Relaxed structures: SnSi4

One point defect at a time was put into SnSi4: Sn-on-Si antisite (site 4 of 5); Si-on-Sn antisite; Si interstitial. The perfect cell has 30 atoms. Its lattice was held, and the atoms relaxed.

SnSi4 (Cm), relaxed in r2SCAN:
{"group": "Cm", "cell": {"a": 6.925, "b": 20.078, "c": 4.001, "beta": 125.29}, "sites": [["Si", "2a", 0.0159, 0.5, 0.5157], ["Si", "2a", 0.2537, 0.5, 0.2537], ["Si", "4b", 0.0177, 0.0914, 0.5177], ["Si", "4b", 0.2514, 0.0922, 0.2514], ["Si", "4b", 0.4717, 0.1913, 0.4718], ["Sn", "4b", 0.2493, 0.3037, 0.2494]]}

SnSi4 (Cm), relaxed in PBEsol:
{"group": "Cm", "cell": {"a": 6.902, "b": 20.018, "c": 3.993, "beta": 125.34}, "sites": [["Si", "2a", 0.017, 0.5, 0.5168], ["Si", "2a", 0.2526, 0.5, 0.2526], ["Si", "4b", 0.0183, 0.0911, 0.5182], ["Si", "4b", 0.2508, 0.0918, 0.2508], ["Si", "4b", 0.4708, 0.1911, 0.471], ["Sn", "4b", 0.2502, 0.3038, 0.2504]]}

SnSi4 (started in Cm), relaxed in r2SCAN+rVV10:
{"group": "Imm2", "cell": {"a": 3.993, "b": 20.044, "c": 5.639}, "sites": [["Si", "2a", 0, 0, 0.4841], ["Si", "2b", 0, 0.5, 0.7465], ["Si", "4d", 0, 0.0922, 0.7487], ["Si", "4d", 0, 0.1912, 0.5284], ["Si", "4d", 0, 0.4086, 0.4823], ["Sn", "4d", 0, 0.3037, 0.7504]]}

A neutral Sn-on-Si antisite (site 4 of 5) in SnSi4 (Cm), 30-atom cell, relaxed in r2SCAN:
30
Lattice="4.0007 0 5.6524 -8.0014 0 5.6524 2.0004 -10.0388 2.8262" pbc="T T T"
Si -0.023 -1.881 1.453
Si -0.022 -3.858 2.693
Si -3.864 0 2.814
Si 0 0 2.916
Sn 2.007 -3.954 4.219
Sn -6.003 0 4.242
Si 1.978 -8.158 4.279
Sn -2.01 -3.957 4.261
Si -1.969 0 4.252
Si 1.973 0 4.255
Si -1.998 -6.214 5.507
Si 1.978 -6.181 5.519
Si 2.018 -1.856 5.725
Si -2.001 -1.835 5.75
Si -6.019 -1.986 5.841
Sn 4.007 -6.085 7.045
Si 0.028 -1.87 7.036
Sn -3.997 -6.054 7.066
Sn -0.01 -6.081 7.087
Si -4.007 -1.88 7.069
Si -3.98 -3.831 8.333
Si 0.002 -3.825 8.333
Si -4.139 0 8.471
Si 0 -8.204 8.576
Si 4.018 -8.182 8.551
Si -4.019 -8.053 8.668
Si -2.007 -8.159 9.895
Si 2.028 -8.169 9.862
Sn -1.996 -3.985 9.892
Si -1.98 -6.208 11.159

A neutral Sn-on-Si antisite (site 4 of 5) in SnSi4 (Cm), 30-atom cell, relaxed in PBEsol:
30
Lattice="3.993 0 5.63 -7.9859 0 5.6299 1.9965 -10.0088 2.815" pbc="T T T"
Si -0.026 -1.87 1.447
Si -0.024 -3.845 2.681
Si -3.854 0 2.804
Si 0.001 0 2.908
Sn 2.004 -3.942 4.2
Si -1.964 0 4.232
Si 1.968 0 4.237
Si 1.971 -8.139 4.262
Sn -2.006 -3.946 4.251
Si -1.993 -6.2 5.485
Si 1.972 -6.163 5.496
Si 2.015 -1.85 5.702
Si -1.996 -1.826 5.73
Si -6.01 -1.98 5.823
Sn 4.001 -6.067 7.015
Sn -3.989 -6.036 7.039
Si -3.998 -1.868 7.037
Si 0.028 -1.86 7.004
Sn -0.01 -6.063 7.066
Si -3.97 -3.817 8.295
Si 0.003 -3.809 8.3
Si -4.133 0 8.441
Si 0 -8.183 8.545
Si 4.011 -8.159 8.517
Si -4.013 -8.028 8.638
Si 2.024 -8.149 9.819
Si -2.001 -8.14 9.852
Sn -1.992 -3.973 9.854
Sn -1.998 0 9.852
Si -1.973 -6.192 11.11

A neutral Sn-on-Si antisite (site 4 of 5) in SnSi4 (Cm), 30-atom cell, relaxed in r2SCAN+rVV10:
30
Lattice="3.9927 0 5.6389 -7.9854 0 5.6389 1.9963 -10.0221 2.8194" pbc="T T T"
Si -0.023 -1.876 1.45
Si -0.023 -3.851 2.686
Si -3.855 0 2.807
Si 0 0 2.91
Sn 2.003 -3.949 4.209
Sn -5.991 0 4.23
Si -1.965 0 4.241
Si 1.969 0 4.244
Si 1.973 -8.146 4.269
Sn -2.006 -3.952 4.254
Si -1.994 -6.205 5.493
Si 1.974 -6.171 5.506
Si 2.014 -1.854 5.711
Si -1.997 -1.831 5.736
Si -6.008 -1.983 5.828
Sn 3.999 -6.074 7.029
Sn -3.989 -6.043 7.05
Si 0.028 -1.866 7.018
Sn -0.01 -6.07 7.073
Si -3.998 -1.876 7.051
Si -3.971 -3.824 8.312
Si 0.002 -3.817 8.313
Si 4.01 -8.168 8.53
Si -4.131 0 8.451
Si 0 -8.191 8.556
Si -4.011 -8.039 8.647
Si 2.024 -8.156 9.837
Si -2.002 -8.146 9.87
Sn -1.992 -3.979 9.869
Si -1.975 -6.198 11.131

A neutral Si-on-Sn antisite in SnSi4 (Cm), 30-atom cell, relaxed in r2SCAN:
30
Lattice="4.0007 0 5.6524 -8.0014 0 5.6524 2.0004 -10.0388 2.8262" pbc="T T T"
Si -0.022 -1.876 1.459
Si -0.127 -3.839 2.784
Si 2.009 -8.179 4.236
Si -1.998 -3.927 4.216
Sn 1.978 -3.947 4.245
Si -6.007 -0.017 4.267
Si -2.002 -0.04 4.257
Si 2.008 -0.012 4.252
Si -1.986 -6.024 5.404
Si 2.005 -6.203 5.502
Si -2.015 -10.021 5.724
Si 2.003 -10.035 5.737
Si -1.989 -1.981 5.668
Si -6.018 -1.862 5.772
Si 2.004 -1.84 5.759
Sn -3.974 -6.08 7.022
Si -3.984 -1.887 7.04
Sn -0.006 -6.059 7.057
Sn 3.981 -6.075 7.101
Si 0.005 -1.883 7.075
Si -4.006 -3.849 8.322
Si 0.132 -3.835 8.43
Si -3.989 -0.021 8.545
Si -3.989 -8.194 8.555
Si -0.015 -8.205 8.565
Si 4.003 -8.208 8.574
Si -2.007 -8.182 9.905
Si 1.999 -8.118 9.897
Sn -1.98 -3.949 9.885
Si -2.02 -6.192 11.167

A neutral Si-on-Sn antisite in SnSi4 (Cm), 30-atom cell, relaxed in PBEsol:
30
Lattice="3.993 0 5.63 -7.9859 0 5.6299 1.9965 -10.0088 2.815" pbc="T T T"
Si -0.021 -1.866 1.452
Si -0.128 -3.824 2.772
Si 2.006 -8.159 4.216
Si -1.994 -3.913 4.201
Sn 1.974 -3.934 4.231
Si -5.996 -0.019 4.247
Si -1.999 -0.041 4.238
Si 2.005 -0.014 4.23
Si -1.98 -6.006 5.377
Si 2.002 -6.187 5.479
Si -1.984 -1.975 5.646
Si -2.012 -9.99 5.704
Si 1.999 -10.003 5.718
Si 2 -1.832 5.739
Si -6.007 -1.855 5.752
Sn -3.964 -6.064 6.993
Sn -0.007 -6.042 7.031
Si -3.975 -1.876 7.008
Si 0.003 -1.872 7.044
Sn 3.973 -6.058 7.079
Si -3.999 -3.836 8.286
Si 0.134 -3.82 8.394
Si -3.98 -8.172 8.521
Si -0.015 -8.183 8.533
Si 3.995 -8.189 8.542
Si -3.981 -0.023 8.513
Sn -1.975 -3.937 9.847
Si -2.004 -8.162 9.865
Si 1.995 -8.097 9.858
Si -2.018 -6.175 11.123

A neutral Si-on-Sn antisite in SnSi4 (Cm), 30-atom cell, relaxed in r2SCAN+rVV10:
30
Lattice="3.9927 0 5.6389 -7.9854 0 5.6389 1.9963 -10.0221 2.8194" pbc="T T T"
Si -0.021 -1.873 1.455
Si -0.127 -3.832 2.777
Si 2.005 -8.166 4.225
Si -1.994 -3.92 4.207
Sn 1.974 -3.941 4.237
Si -1.998 -0.04 4.246
Si 2.004 -0.013 4.24
Si -5.996 -0.018 4.256
Si -1.982 -6.014 5.39
Si 2.001 -6.194 5.489
Si -2.011 -10.004 5.711
Si 1.999 -10.017 5.724
Si -1.984 -1.978 5.654
Si 2 -1.837 5.746
Si -6.006 -1.859 5.758
Sn -3.966 -6.07 7.006
Sn -0.007 -6.048 7.042
Si -3.976 -1.884 7.022
Sn 3.974 -6.064 7.086
Si 0.005 -1.879 7.057
Si -3.999 -3.843 8.301
Si 0.132 -3.828 8.409
Si -3.981 -8.181 8.534
Si -0.015 -8.192 8.544
Si -3.981 -0.022 8.524
Si 3.996 -8.195 8.553
Si -2.003 -8.169 9.881
Si 1.995 -8.104 9.873
Sn -1.976 -3.944 9.863
Si -2.016 -6.183 11.14

A neutral Si interstitial in SnSi4 (Cm), 30-atom cell, relaxed in r2SCAN:
31
Lattice="4.0007 0 5.6524 -8.0014 0 5.6524 2.0004 -10.0388 2.8262" pbc="T T T"
Si 0.039 -1.747 1.508
Si 0.164 -3.758 2.651
Si -3.987 -0.101 3.107
Si 0.471 -6.404 3.69
Si 2.093 -8.242 4.275
Sn -1.84 -3.958 4.288
Sn 2.138 -3.816 4.318
Si 2.041 -0.029 4.265
Si -5.952 -0.023 4.405
Si -1.644 -6.258 5.488
Si 2.007 -9.997 5.849
Sn 2.462 -6.157 5.85
Si -1.895 -1.851 5.837
Si 2.062 -1.75 5.85
Si -5.945 -1.806 5.905
Sn -3.701 -6.087 7.103
Si 0.035 -10.031 7.222
Si 4.638 -5.746 7.158
Si 0.083 -1.862 7.176
Si -3.901 -1.844 7.159
Sn 0.134 -6.123 7.328
Si -3.876 -3.831 8.385
Si 0.101 -3.82 8.447
Si -3.925 -8.184 8.642
Si 3.838 -8.478 8.747
Si -3.921 0 8.673
Si -0.014 -8.245 8.773
Sn -1.905 -3.865 9.994
Si 1.945 -8.35 10.113
Si -2.002 -8.162 10.059
Si -1.749 -6.119 11.223

A neutral Si interstitial in SnSi4 (Cm), 30-atom cell, relaxed in PBEsol:
31
Lattice="3.993 0 5.63 -7.9859 0 5.6299 1.9965 -10.0088 2.815" pbc="T T T"
Si 0.045 -1.789 1.473
Si 0.085 -3.86 2.603
Si -3.95 -0.009 3.002
Si 0.642 -6.192 4.135
Si 2.039 -8.224 4.189
Si 2.024 -0.034 4.224
Sn -1.899 -3.913 4.253
Sn 2.082 -3.765 4.281
Si -5.925 0 4.323
Si -1.651 -6.201 5.448
Si 1.991 -9.983 5.796
Si -5.929 -1.787 5.844
Si -1.914 -1.823 5.793
Sn 2.659 -6.168 5.915
Si 2.024 -1.722 5.852
Sn -3.705 -6.103 7.056
Si -3.906 -1.859 7.106
Si 0.039 -1.842 7.147
Si 0.027 -9.983 7.151
Sn 0.159 -6.088 7.286
Si 4.786 -6.054 7.469
Si -3.914 -3.855 8.325
Si 0.002 -3.802 8.436
Si 3.933 -8.195 8.477
Si -3.924 -8.171 8.603
Si -3.923 -0.047 8.629
Si -0.032 -8.218 8.717
Si 2.011 -8.223 9.908
Si -2.011 -8.194 10.003
Sn -2.001 -3.909 10.008
Si -1.823 -6.189 11.225

A neutral Si interstitial in SnSi4 (Cm), 30-atom cell, relaxed in r2SCAN+rVV10:
31
Lattice="3.9927 0 5.6389 -7.9854 0 5.6389 1.9963 -10.0221 2.8194" pbc="T T T"
Si 0.035 -1.743 1.504
Si 0.161 -3.754 2.646
Si -3.982 -0.101 3.098
Si 0.489 -6.392 3.705
Si 2.033 -0.03 4.248
Si 2.088 -8.22 4.26
Sn -1.841 -3.951 4.278
Sn 2.13 -3.818 4.319
Si -5.943 -0.02 4.393
Si -1.617 -6.25 5.459
Si 1.996 -9.976 5.832
Si -1.895 -1.848 5.822
Si 2.053 -1.745 5.836
Sn 2.481 -6.153 5.856
Si -5.936 -1.801 5.892
Sn -3.673 -6.076 7.08
Si -3.897 -1.842 7.142
Si 0.031 -10.013 7.202
Si 4.656 -5.748 7.159
Si 0.079 -1.858 7.156
Sn 0.14 -6.113 7.316
Si -3.877 -3.829 8.363
Si 0.093 -3.813 8.426
Si -3.919 -8.164 8.618
Si 3.812 -8.446 8.703
Si -3.915 -0.002 8.652
Si -0.024 -8.233 8.752
Si -2.005 -8.151 10.034
Sn -1.91 -3.86 9.974
Si 1.933 -8.337 10.082
Si -1.733 -6.113 11.192
